Relaxed structures: BaTiO3

In BaTiO3, every Ba atom was replaced by Sr or Pb. Each began in the structure of BaTiO3, and the atoms and the lattice relaxed within its symmetry.

SrTiO3 (P63/mmc), relaxed in PBEsol:
{"group": "P6_3/mmc", "cell": {"a": 5.55, "c": 13.694}, "sites": [["O", "6h", 0.0203, 0.5102, 0.75], ["O", "12k", 0.1643, 0.3286, 0.5823], ["Sr", "2b", 0, 0, 0.25], ["Sr", "4f", "1/3", "2/3", 0.1048], ["Ti", "2a", 0, 0, 0], ["Ti", "4f", "1/3", "2/3", 0.6533]]}

PbTiO3 (P63/mmc), unstable to distortion according to a learned potential, relaxed in PBEsol (doubtful):
{"group": "P6_3/mmc", "cell": {"a": 5.608, "c": 13.721}, "sites": [["O", "6h", 0.0215, 0.5108, 0.75], ["O", "12k", 0.1633, 0.3267, 0.5832], ["Pb", "2b", 0, 0, 0.25], ["Pb", "4f", "1/3", "2/3", 0.1173], ["Ti", "2a", 0, 0, 0], ["Ti", "4f", "1/3", "2/3", 0.6479]]}

PbTiO3 (P63/mmc), held on the lattice of BaTiO3, relaxed in PBEsol:
{"group": "P6_3/mmc", "cell": {"a": 5.687, "c": 13.876}, "sites": [["O", "6h", 0.0249, 0.5124, 0.75], ["O", "12k", 0.1634, 0.3268, 0.5833], ["Pb", "2b", 0, 0, 0.25], ["Pb", "4f", "1/3", "2/3", 0.1208], ["Ti", "2a", 0, 0, 0], ["Ti", "4f", "1/3", "2/3", 0.6468]]}
